Relaxed structures from a DFT study of Y on Al's site in Al2O3 (R-3c)

They can include metastable forms and reference structures, such as a clean host or a free molecule. Learned potentials proposed many of the starting structures, and made any amorphous part.

A periodic cell (Al31O48Y, charge +1, net moment 1 μB), relaxed in HSE06:
80
Lattice="-4.7595 -8.2436 0 -9.5189 0 0 -4.7595 -2.7479 -8.6638" pbc="T T T"
Al -14.311 -8.272 -8.49
Al -11.8 -4.182 -8.481
Al -9.523 -8.163 -8.445
Al -7.229 -4.135 -8.447
O -13.43 -9.548 -7.566
O -8.455 -9.347 -7.595
O -11.159 -8.358 -7.565
O -15.858 -8.298 -7.568
O -8.769 -6.704 -7.597
O -10.941 -5.531 -7.59
O -6.187 -5.469 -7.585
O -13.382 -4.678 -7.629
O -8.842 -4.218 -7.594
O -11.219 -2.642 -7.571
O -6.709 -2.619 -7.608
O -13.505 -6.821 -7.458
Y -4.732 -2.8 -7.079
Al -11.802 -6.876 -6.674
Al -7.137 -6.85 -6.746
Al -9.543 -2.731 -6.733
Al -9.498 -5.472 -6.255
Al -16.624 -9.561 -6.219
Al -11.948 -9.603 -6.233
Al -14.285 -5.571 -6.139
O -14.999 -9.724 -5.394
O -10.305 -9.703 -5.383
O -12.633 -8.114 -5.392
O -7.861 -8.102 -5.397
O -15.21 -6.898 -5.379
O -10.42 -6.856 -5.398
O -12.606 -5.62 -5.373
O -7.853 -5.598 -5.423
O -5.48 -4.087 -5.363
O -10.251 -4.004 -5.412
O -12.761 -2.713 -5.371
O -8.086 -2.741 -5.4
Al -9.523 -8.248 -4.581
Al -11.887 -4.106 -4.564
Al -7.142 -4.12 -4.576
Al -14.28 -8.253 -4.547
Al -11.901 -6.854 -4.052
Al -7.151 -6.87 -4.079
Al -9.519 -2.748 -4.088
Al -4.76 -2.743 -4.143
O -8.807 -6.978 -3.255
O -8.596 -4.13 -3.262
O -3.828 -4.101 -3.258
O -6.407 -2.877 -3.271
O -4.057 -1.252 -3.266
O -11.008 -8.232 -3.216
O -6.217 -8.239 -3.228
O -13.554 -6.98 -3.219
O -11.164 -5.363 -3.246
O -6.417 -5.405 -3.217
O -11.147 -2.837 -3.206
O -8.799 -1.251 -3.229
Al -9.517 -5.496 -2.445
Al -4.746 -5.472 -2.418
Al -7.144 -1.411 -2.446
Al -2.418 -1.349 -2.433
Al -7.133 -4.142 -1.952
Al -14.288 -8.216 -1.929
Al -9.545 -8.238 -1.95
Al -11.907 -4.105 -1.948
O -7.909 -8.35 -1.125
O -10.273 -6.755 -1.097
O -12.818 -5.466 -1.124
O -8.084 -5.487 -1.081
O -10.246 -4.236 -1.085
O -5.486 -4.23 -1.091
O -7.871 -2.666 -1.144
O -3.106 -2.619 -1.09
O -5.692 -1.388 -1.104
O -12.694 -8.371 -0.965
O -5.485 -6.772 -1.013
O -10.437 -1.308 -1.011
Al -9.562 -2.743 -0.363
Al -4.75 -2.752 -0.251
Al -7.193 -6.863 -0.247
Al -11.901 -6.821 -0.241

A periodic cell (Al31O48Y, charge +2), relaxed in HSE06:
80
Lattice="-4.7595 -8.2436 0 -9.5189 0 0 -4.7595 -2.7479 -8.6638" pbc="T T T"
Al -9.515 -8.153 -8.459
Al -7.243 -4.152 -8.482
Al -14.262 -8.181 -8.419
Al -11.686 -4.07 -8.426
O -11.054 -2.524 -7.658
O -8.405 -9.354 -7.64
O -11.152 -8.381 -7.555
O -15.853 -8.216 -7.601
O -8.742 -6.71 -7.614
O -13.532 -6.618 -7.557
O -10.935 -5.536 -7.599
O -8.843 -4.248 -7.608
O -6.881 -2.636 -7.61
O -13.441 -9.498 -7.54
O -6.115 -5.373 -7.545
Y -4.919 -2.681 -7.24
O -12.896 -4.072 -6.918
Al -11.872 -6.877 -6.716
Al -7.121 -6.806 -6.733
Al -9.483 -2.738 -6.744
Al -16.52 -9.488 -6.395
Al -9.517 -5.513 -6.27
Al -11.996 -9.589 -6.213
Al -14.27 -5.558 -6.084
O -12.668 -3.108 -5.829
O -10.293 -9.756 -5.409
O -15.029 -9.742 -5.393
O -7.844 -8.167 -5.425
O -12.66 -8.145 -5.373
O -15.217 -6.9 -5.366
O -10.434 -6.901 -5.425
O -7.87 -5.63 -5.422
O -10.234 -4.045 -5.416
O -8.104 -2.751 -5.38
O -12.619 -5.721 -5.3
O -5.525 -4.066 -5.345
Al -9.515 -8.278 -4.624
Al -7.196 -4.16 -4.558
Al -14.299 -8.274 -4.531
Al -11.828 -4.251 -4.536
Al -11.91 -6.929 -4.053
Al -7.153 -6.9 -4.074
Al -9.533 -2.762 -4.092
Al -4.923 -2.797 -4.097
O -4.056 -1.338 -3.373
O -8.809 -7.015 -3.273
O -3.844 -4.1 -3.315
O -11.198 -2.859 -3.277
O -11.005 -8.276 -3.216
O -6.229 -8.27 -3.212
O -13.574 -7.012 -3.192
O -11.17 -5.41 -3.237
O -6.437 -5.419 -3.203
O -8.619 -4.137 -3.233
O -6.486 -2.88 -3.208
O -8.828 -1.278 -3.196
Al -2.47 -1.374 -2.493
Al -9.521 -5.523 -2.426
Al -4.758 -5.482 -2.438
Al -7.184 -1.388 -2.38
Al -9.558 -8.232 -1.967
Al -11.913 -4.114 -1.965
Al -14.296 -8.238 -1.907
Al -7.157 -4.12 -1.907
O -7.913 -8.378 -1.171
O -12.837 -5.458 -1.157
O -10.238 -6.733 -1.126
O -8.085 -5.462 -1.062
O -10.272 -4.235 -1.115
O -5.487 -4.235 -1.101
O -3.089 -2.626 -1.117
O -5.665 -1.391 -1.115
O -12.657 -8.355 -0.961
O -7.882 -2.598 -0.997
O -5.494 -6.819 -0.946
O -10.352 -1.297 -0.877
Al -7.244 -6.864 -0.251
Al -11.864 -6.784 -0.32
Al -9.565 -2.836 -0.312
Al -4.747 -2.764 -0.255

A periodic cell (Al31O48Y, charge +1, net moment 1 μB), relaxed in HSE06:
80
Lattice="-4.7595 -8.2436 0 -9.5189 0 0 -4.7595 -2.7479 -8.6638" pbc="T T T"
Al -14.235 -8.251 -8.495
Al -9.511 -8.126 -8.481
Al -11.841 -4.194 -8.456
Al -7.207 -4.158 -8.451
O -13.436 -9.582 -7.576
O -8.285 -9.247 -7.638
O -11.136 -8.384 -7.575
O -13.575 -6.851 -7.565
O -8.778 -6.702 -7.592
O -10.963 -5.544 -7.597
O -6.223 -5.477 -7.57
O -13.411 -4.495 -7.617
O -8.844 -4.233 -7.6
O -11.207 -2.618 -7.591
O -6.713 -2.64 -7.606
O -15.87 -8.257 -7.437
Y -4.722 -2.69 -7.084
Al -9.537 -2.748 -6.753
Al -11.901 -6.896 -6.734
Al -7.188 -6.77 -6.672
Al -9.553 -5.481 -6.26
Al -11.963 -9.612 -6.226
Al -14.265 -5.543 -6.243
Al -16.593 -9.575 -6.146
O -14.98 -9.719 -5.385
O -10.311 -9.688 -5.367
O -12.636 -8.127 -5.398
O -7.873 -8.104 -5.374
O -15.215 -6.876 -5.391
O -10.447 -6.87 -5.416
O -12.622 -5.627 -5.404
O -7.893 -5.59 -5.402
O -5.481 -4.072 -5.384
O -10.267 -3.998 -5.426
O -8.089 -2.752 -5.402
O -12.755 -2.693 -5.36
Al -14.269 -8.236 -4.552
Al -9.54 -8.235 -4.565
Al -11.899 -4.121 -4.577
Al -7.133 -4.118 -4.583
Al -11.9 -6.862 -4.092
Al -7.152 -6.877 -4.056
Al -9.513 -2.753 -4.087
Al -4.763 -2.746 -4.143
O -11.163 -5.374 -3.266
O -8.592 -4.132 -3.26
O -3.824 -4.107 -3.273
O -6.403 -2.879 -3.27
O -4.053 -1.258 -3.258
O -11.007 -8.227 -3.208
O -6.217 -8.245 -3.224
O -13.553 -6.988 -3.233
O -8.811 -6.976 -3.245
O -6.406 -5.411 -3.22
O -11.148 -2.848 -3.222
O -8.794 -1.26 -3.237
Al -9.522 -5.486 -2.449
Al -4.728 -5.479 -2.445
Al -7.144 -1.416 -2.438
Al -2.406 -1.372 -2.418
Al -9.53 -8.251 -1.951
Al -11.886 -4.103 -1.956
Al -7.131 -4.143 -1.954
Al -14.302 -8.263 -1.937
O -7.896 -8.364 -1.126
O -10.254 -6.751 -1.082
O -12.793 -5.481 -1.149
O -8.054 -5.513 -1.1
O -10.246 -4.252 -1.085
O -5.471 -4.233 -1.106
O -7.853 -2.675 -1.131
O -3.116 -2.635 -1.096
O -5.698 -1.377 -1.095
O -12.689 -8.388 -1.024
O -5.444 -6.803 -0.977
O -10.433 -1.364 -1.023
Al -11.894 -6.92 -0.377
Al -9.502 -2.792 -0.251
Al -4.759 -2.735 -0.253
Al -7.18 -6.889 -0.243

A periodic cell (Al31O48Y, charge +2), relaxed in DD-RSH-CAM:
80
Lattice="-4.7595 -8.2436 0 -9.5189 0 0 -4.7595 -2.7479 -8.6638" pbc="T T T"
Al -9.51 -8.153 -8.462
Al -7.238 -4.143 -8.486
Al -14.261 -8.181 -8.42
Al -11.68 -4.065 -8.424
O -8.395 -9.355 -7.653
O -11.049 -2.521 -7.655
O -11.152 -8.38 -7.554
O -15.847 -8.211 -7.598
O -8.744 -6.709 -7.614
O -13.53 -6.618 -7.557
O -10.928 -5.53 -7.595
O -8.836 -4.251 -7.608
O -6.874 -2.627 -7.623
O -13.44 -9.498 -7.545
O -6.112 -5.376 -7.544
Y -4.922 -2.663 -7.212
O -12.891 -4.062 -6.923
Al -11.868 -6.874 -6.716
Al -7.121 -6.804 -6.733
Al -9.48 -2.738 -6.747
Al -16.507 -9.474 -6.41
Al -9.515 -5.512 -6.27
Al -12.01 -9.583 -6.217
Al -14.271 -5.566 -6.078
O -12.655 -3.137 -5.843
O -10.307 -9.754 -5.39
O -15.027 -9.74 -5.397
O -7.843 -8.166 -5.428
O -12.663 -8.144 -5.369
O -15.218 -6.901 -5.359
O -10.435 -6.902 -5.425
O -7.867 -5.633 -5.423
O -10.23 -4.046 -5.414
O -8.106 -2.75 -5.383
O -12.617 -5.723 -5.303
O -5.523 -4.07 -5.327
Al -9.515 -8.277 -4.622
Al -7.202 -4.163 -4.555
Al -14.3 -8.277 -4.523
Al -11.826 -4.258 -4.541
Al -11.915 -6.932 -4.056
Al -7.152 -6.901 -4.072
Al -9.533 -2.763 -4.095
Al -4.938 -2.798 -4.074
O -4.064 -1.336 -3.371
O -8.81 -7.019 -3.274
O -3.843 -4.098 -3.314
O -11.2 -2.862 -3.282
O -11.007 -8.271 -3.21
O -6.233 -8.276 -3.212
O -13.578 -7.014 -3.19
O -11.172 -5.407 -3.243
O -6.438 -5.417 -3.201
O -8.62 -4.141 -3.235
O -6.495 -2.884 -3.199
O -8.829 -1.279 -3.194
Al -2.482 -1.376 -2.502
Al -9.524 -5.524 -2.427
Al -4.755 -5.48 -2.441
Al -7.187 -1.387 -2.377
Al -9.563 -8.228 -1.964
Al -11.913 -4.11 -1.968
Al -14.3 -8.241 -1.901
Al -7.158 -4.124 -1.904
O -7.914 -8.382 -1.179
O -12.835 -5.456 -1.164
O -10.243 -6.727 -1.129
O -8.087 -5.467 -1.062
O -10.273 -4.239 -1.118
O -5.484 -4.237 -1.098
O -3.086 -2.621 -1.118
O -5.667 -1.39 -1.11
O -12.648 -8.358 -0.969
O -5.495 -6.812 -0.953
O -7.884 -2.597 -1
O -10.345 -1.304 -0.872
Al -7.242 -6.866 -0.254
Al -11.867 -6.787 -0.327
Al -9.567 -2.846 -0.317
Al -4.744 -2.761 -0.251

A periodic cell (Al31O48Y, charge +1, net moment 1 μB), relaxed in DD-RSH-CAM:
80
Lattice="-4.7595 -8.2436 0 -9.5189 0 0 -4.7595 -2.7479 -8.6638" pbc="T T T"
Al -14.195 -8.248 -8.515
Al -9.49 -8.139 -8.473
Al -11.837 -4.2 -8.457
Al -7.21 -4.158 -8.454
O -8.276 -9.27 -7.652
O -13.433 -9.577 -7.577
O -11.133 -8.388 -7.577
O -13.561 -6.845 -7.578
O -8.772 -6.702 -7.587
O -10.959 -5.544 -7.595
O -6.217 -5.466 -7.558
O -13.414 -4.493 -7.628
O -8.846 -4.236 -7.601
O -11.202 -2.618 -7.602
O -6.715 -2.639 -7.617
O -15.823 -8.223 -7.382
Y -4.731 -2.679 -7.061
Al -9.541 -2.744 -6.76
Al -11.9 -6.898 -6.739
Al -7.196 -6.737 -6.649
Al -9.562 -5.477 -6.259
Al -16.613 -9.572 -6.15
Al -11.971 -9.608 -6.229
Al -14.265 -5.54 -6.237
O -14.994 -9.715 -5.39
O -10.32 -9.687 -5.36
O -12.642 -8.123 -5.402
O -7.879 -8.093 -5.37
O -15.22 -6.876 -5.396
O -10.452 -6.866 -5.412
O -12.622 -5.626 -5.409
O -7.899 -5.581 -5.395
O -5.485 -4.072 -5.375
O -10.271 -3.994 -5.428
O -12.76 -2.694 -5.355
O -8.096 -2.747 -5.404
Al -14.273 -8.236 -4.554
Al -9.547 -8.235 -4.562
Al -11.902 -4.119 -4.574
Al -7.136 -4.113 -4.58
Al -11.903 -6.864 -4.099
Al -9.518 -2.751 -4.092
Al -4.766 -2.745 -4.137
Al -7.156 -6.879 -4.045
O -11.166 -5.372 -3.268
O -8.591 -4.131 -3.261
O -3.822 -4.106 -3.271
O -6.408 -2.885 -3.265
O -4.056 -1.255 -3.256
O -11.005 -8.226 -3.209
O -6.218 -8.246 -3.225
O -13.557 -6.988 -3.241
O -8.818 -6.977 -3.243
O -6.408 -5.411 -3.216
O -11.15 -2.852 -3.219
O -8.8 -1.261 -3.242
Al -9.525 -5.485 -2.458
Al -4.726 -5.48 -2.447
Al -7.147 -1.417 -2.439
Al -2.409 -1.373 -2.417
Al -11.883 -4.103 -1.956
Al -7.123 -4.147 -1.953
Al -14.306 -8.269 -1.943
Al -9.532 -8.253 -1.948
O -12.788 -5.483 -1.153
O -7.896 -8.366 -1.131
O -10.262 -6.744 -1.074
O -8.049 -5.52 -1.103
O -10.24 -4.258 -1.082
O -5.463 -4.243 -1.099
O -7.848 -2.678 -1.132
O -3.112 -2.636 -1.093
O -5.699 -1.382 -1.095
O -12.688 -8.407 -1.045
O -5.439 -6.81 -0.983
O -10.435 -1.367 -1.024
Al -11.913 -6.946 -0.394
Al -9.492 -2.795 -0.25
Al -4.756 -2.74 -0.251
Al -7.165 -6.896 -0.249

A periodic cell (Al31O48Y), relaxed in DD-RSH-CAM:
80
Lattice="-4.7595 -8.2436 0 -9.5189 0 0 -4.7595 -2.7479 -8.6638" pbc="T T T"
Al -9.519 -8.164 -8.457
Al -11.832 -4.16 -8.457
Al -7.209 -4.158 -8.457
Al -14.28 -8.242 -8.417
O -13.428 -9.586 -7.563
O -8.441 -9.341 -7.621
O -11.162 -8.379 -7.57
O -15.869 -8.306 -7.563
O -13.542 -6.833 -7.562
O -8.774 -6.713 -7.594
O -10.95 -5.531 -7.595
O -6.199 -5.473 -7.569
O -13.389 -4.507 -7.62
O -8.836 -4.236 -7.594
O -11.199 -2.627 -7.57
O -6.729 -2.634 -7.621
Y -4.76 -2.748 -7.036
Al -11.89 -6.883 -6.737
Al -7.132 -6.853 -6.737
Al -9.538 -2.747 -6.737
Al -9.52 -5.494 -6.26
Al -16.611 -9.561 -6.229
Al -11.972 -9.601 -6.229
Al -14.257 -5.565 -6.229
O -14.993 -9.725 -5.389
O -10.327 -9.695 -5.35
O -12.64 -8.121 -5.389
O -7.862 -8.108 -5.394
O -15.206 -6.884 -5.389
O -10.442 -6.871 -5.416
O -12.611 -5.627 -5.394
O -7.867 -5.606 -5.416
O -5.481 -4.094 -5.351
O -10.253 -4.009 -5.417
O -8.088 -2.753 -5.394
O -12.754 -2.697 -5.35
Al -9.532 -8.241 -4.57
Al -11.893 -4.112 -4.571
Al -7.136 -4.132 -4.57
Al -14.28 -8.243 -4.55
Al -11.899 -6.86 -4.083
Al -7.147 -6.871 -4.083
Al -9.514 -2.75 -4.083
Al -4.761 -2.746 -4.133
O -8.806 -6.976 -3.255
O -11.162 -5.368 -3.255
O -8.592 -4.135 -3.255
O -3.821 -4.105 -3.258
O -6.407 -2.88 -3.258
O -4.053 -1.251 -3.259
O -11 -8.228 -3.214
O -6.213 -8.243 -3.229
O -13.554 -6.983 -3.229
O -6.412 -5.407 -3.214
O -11.147 -2.844 -3.214
O -8.793 -1.254 -3.23
Al -9.52 -5.494 -2.409
Al -4.734 -5.479 -2.424
Al -7.14 -1.403 -2.424
Al -2.406 -1.357 -2.424
Al -14.28 -8.242 -1.919
Al -9.543 -8.237 -1.946
Al -11.884 -4.103 -1.946
Al -7.134 -4.143 -1.946
O -7.902 -8.364 -1.133
O -10.252 -6.749 -1.088
O -12.812 -5.461 -1.133
O -8.069 -5.502 -1.088
O -10.239 -4.235 -1.088
O -5.479 -4.237 -1.092
O -7.846 -2.661 -1.135
O -3.113 -2.626 -1.091
O -5.69 -1.38 -1.091
O -12.659 -8.351 -1.01
O -5.478 -6.788 -1.01
O -10.422 -1.348 -1.009
Al -7.201 -6.878 -0.247
Al -11.878 -6.812 -0.246
Al -9.48 -2.794 -0.246
Al -4.76 -2.747 -0.242

A periodic cell (Al31O48Y, charge -1, net moment 1 μB), relaxed in DD-RSH-CAM:
80
Lattice="-4.7595 -8.2436 0 -9.5189 0 0 -4.7595 -2.7479 -8.6638" pbc="T T T"
Al -9.517 -8.167 -8.478
Al -11.833 -4.161 -8.478
Al -7.207 -4.158 -8.478
Al -14.279 -8.244 -8.425
O -13.435 -9.581 -7.567
O -8.423 -9.318 -7.622
O -11.16 -8.377 -7.575
O -15.858 -8.303 -7.567
O -13.542 -6.845 -7.567
O -8.773 -6.714 -7.603
O -10.948 -5.532 -7.604
O -6.2 -5.476 -7.576
O -13.375 -4.534 -7.621
O -8.835 -4.238 -7.602
O -11.194 -2.629 -7.577
O -6.756 -2.632 -7.624
Y -4.757 -2.75 -7.07
Al -11.892 -6.882 -6.741
Al -7.131 -6.858 -6.74
Al -9.533 -2.746 -6.74
Al -9.519 -5.496 -6.277
Al -16.613 -9.564 -6.236
Al -11.969 -9.604 -6.235
Al -14.254 -5.563 -6.235
O -14.992 -9.725 -5.386
O -10.334 -9.681 -5.355
O -12.641 -8.124 -5.386
O -7.861 -8.105 -5.4
O -15.203 -6.886 -5.386
O -10.438 -6.868 -5.43
O -12.605 -5.63 -5.399
O -7.87 -5.608 -5.431
O -5.489 -4.112 -5.356
O -10.248 -4.015 -5.431
O -8.089 -2.757 -5.4
O -12.734 -2.699 -5.356
Al -9.533 -8.239 -4.579
Al -11.887 -4.112 -4.579
Al -7.136 -4.138 -4.579
Al -14.278 -8.244 -4.49
Al -4.759 -2.748 -4.172
Al -11.903 -6.864 -4.087
Al -7.142 -6.877 -4.087
Al -9.512 -2.746 -4.087
O -8.799 -6.972 -3.261
O -11.159 -5.377 -3.261
O -8.598 -4.134 -3.262
O -3.826 -4.114 -3.276
O -6.408 -2.871 -3.275
O -4.042 -1.255 -3.275
O -10.971 -8.226 -3.245
O -6.22 -8.239 -3.23
O -13.544 -6.98 -3.23
O -6.428 -5.388 -3.244
O -11.156 -2.871 -3.243
O -8.793 -1.265 -3.23
Al -9.519 -5.496 -2.412
Al -4.752 -5.489 -2.442
Al -7.135 -1.384 -2.443
Al -2.389 -1.371 -2.442
Al -9.535 -8.246 -1.957
Al -11.892 -4.107 -1.957
Al -7.13 -4.135 -1.957
Al -14.277 -8.244 -1.726
O -12.513 -8.36 -1.109
O -7.9 -8.365 -1.143
O -10.239 -6.75 -1.094
O -5.542 -6.663 -1.107
O -12.811 -5.465 -1.143
O -8.074 -5.492 -1.094
O -10.243 -4.248 -1.094
O -5.481 -4.209 -1.102
O -7.847 -2.662 -1.144
O -3.135 -2.646 -1.101
O -10.499 -1.469 -1.106
O -5.661 -1.395 -1.102
Al -7.198 -6.874 -0.256
Al -11.874 -6.818 -0.256
Al -9.485 -2.797 -0.255
Al -4.759 -2.749 -0.253

A periodic cell (Al31O48Y, charge -2), relaxed in DD-RSH-CAM:
80
Lattice="-4.7595 -8.2436 0 -9.5189 0 0 -4.7595 -2.7479 -8.6638" pbc="T T T"
Al -9.512 -8.168 -8.484
Al -11.839 -4.165 -8.487
Al -7.21 -4.154 -8.489
Al -14.279 -8.244 -8.435
O -13.442 -9.58 -7.579
O -8.41 -9.295 -7.589
O -11.158 -8.378 -7.583
O -15.852 -8.298 -7.579
O -13.541 -6.855 -7.577
O -8.77 -6.709 -7.613
O -10.946 -5.536 -7.614
O -6.201 -5.472 -7.584
O -13.361 -4.563 -7.582
O -8.84 -4.237 -7.613
O -11.198 -2.632 -7.585
O -6.777 -2.632 -7.598
Y -4.757 -2.752 -6.997
Al -11.891 -6.887 -6.746
Al -7.127 -6.854 -6.746
Al -9.538 -2.745 -6.746
Al -9.519 -5.495 -6.294
Al -11.983 -9.606 -6.226
Al -16.606 -9.548 -6.225
Al -14.243 -5.578 -6.222
O -14.988 -9.734 -5.415
O -12.635 -8.116 -5.413
O -7.886 -8.09 -5.424
O -15.213 -6.886 -5.414
O -10.431 -6.863 -5.443
O -12.58 -5.616 -5.42
O -7.877 -5.603 -5.443
O -10.247 -4.022 -5.443
O -8.087 -2.785 -5.425
O -10.352 -9.676 -5.33
O -5.483 -4.133 -5.328
O -12.718 -2.684 -5.329
Al -9.54 -8.233 -4.579
Al -11.877 -4.109 -4.576
Al -7.137 -4.147 -4.577
Al -14.278 -8.243 -4.4
Al -11.904 -6.856 -4.11
Al -7.149 -6.882 -4.11
Al -9.504 -2.749 -4.11
Al -4.759 -2.748 -4.139
O -6.287 -8.251 -3.338
O -10.957 -8.216 -3.265
O -8.803 -6.968 -3.267
O -13.522 -6.916 -3.336
O -11.153 -5.377 -3.266
O -6.443 -5.383 -3.26
O -8.599 -4.138 -3.268
O -3.828 -4.116 -3.267
O -11.153 -2.888 -3.261
O -6.409 -2.87 -3.267
O -8.75 -1.318 -3.335
O -4.04 -1.257 -3.269
Al -4.755 -5.539 -2.48
Al -7.175 -1.356 -2.485
Al -2.346 -1.348 -2.484
Al -9.519 -5.495 -2.416
Al -9.532 -8.255 -1.96
Al -11.904 -4.106 -1.958
Al -7.124 -4.124 -1.959
O -12.439 -8.344 -1.174
O -5.584 -6.613 -1.158
O -10.53 -1.531 -1.163
O -7.888 -8.358 -1.145
Al -14.269 -8.25 -1.066
O -10.231 -6.751 -1.098
O -12.815 -5.48 -1.143
O -8.075 -5.485 -1.098
O -10.249 -4.251 -1.097
O -5.486 -4.201 -1.103
O -3.144 -2.654 -1.102
O -7.86 -2.65 -1.142
O -5.652 -1.397 -1.104
Al -4.761 -2.749 -0.268
Al -7.206 -6.866 -0.242
Al -11.863 -6.815 -0.24
Al -9.491 -2.805 -0.237

A periodic cell (Al31O48Y, charge +1, net moment 1 μB), relaxed in DD-RSH-CAM:
80
Lattice="-4.7595 -8.2436 0 -9.5189 0 0 -4.7595 -2.7479 -8.6638" pbc="T T T"
Al -14.325 -8.306 -8.504
Al -11.826 -4.194 -8.471
Al -7.241 -4.133 -8.451
Al -9.521 -8.161 -8.449
O -13.409 -4.68 -7.651
O -13.431 -9.563 -7.572
O -8.453 -9.349 -7.613
O -11.151 -8.366 -7.557
O -15.86 -8.304 -7.569
O -8.772 -6.703 -7.597
O -10.943 -5.535 -7.586
O -6.194 -5.477 -7.597
O -8.846 -4.222 -7.59
O -11.223 -2.643 -7.57
O -6.705 -2.619 -7.626
O -13.493 -6.922 -7.381
Y -4.722 -2.809 -7.059
Al -7.133 -6.847 -6.755
Al -9.548 -2.732 -6.736
Al -11.763 -6.884 -6.65
Al -9.489 -5.467 -6.255
Al -16.617 -9.557 -6.224
Al -11.948 -9.604 -6.233
Al -14.265 -5.557 -6.151
O -14.996 -9.722 -5.398
O -10.306 -9.702 -5.371
O -12.63 -8.113 -5.391
O -7.856 -8.101 -5.402
O -15.198 -6.888 -5.388
O -10.411 -6.857 -5.395
O -12.594 -5.618 -5.367
O -7.85 -5.596 -5.422
O -5.477 -4.091 -5.352
O -10.245 -4 -5.41
O -12.752 -2.706 -5.359
O -8.083 -2.742 -5.404
Al -9.518 -8.249 -4.576
Al -11.883 -4.102 -4.559
Al -7.14 -4.12 -4.571
Al -14.281 -8.25 -4.549
Al -7.148 -6.866 -4.089
Al -9.516 -2.745 -4.094
Al -4.758 -2.741 -4.134
Al -11.904 -6.848 -4.042
O -8.805 -6.977 -3.257
O -8.594 -4.128 -3.265
O -3.824 -4.098 -3.251
O -6.408 -2.875 -3.269
O -4.057 -1.249 -3.263
O -11.007 -8.227 -3.21
O -6.219 -8.232 -3.237
O -13.557 -6.974 -3.222
O -11.16 -5.358 -3.239
O -6.419 -5.401 -3.217
O -11.145 -2.839 -3.206
O -8.8 -1.247 -3.236
Al -9.512 -5.492 -2.452
Al -4.748 -5.465 -2.414
Al -7.148 -1.408 -2.443
Al -2.418 -1.344 -2.436
Al -7.135 -4.142 -1.955
Al -14.29 -8.203 -1.938
Al -9.552 -8.242 -1.949
Al -11.903 -4.102 -1.943
O -7.876 -2.67 -1.15
O -7.918 -8.354 -1.127
O -10.277 -6.754 -1.098
O -12.82 -5.462 -1.126
O -8.088 -5.488 -1.078
O -10.231 -4.225 -1.069
O -5.491 -4.229 -1.088
O -3.111 -2.615 -1.089
O -5.705 -1.389 -1.095
O -12.697 -8.368 -0.98
O -5.49 -6.763 -1.021
O -10.456 -1.293 -1.04
Al -9.578 -2.694 -0.389
Al -7.195 -6.868 -0.249
Al -11.912 -6.829 -0.243
Al -4.757 -2.752 -0.246
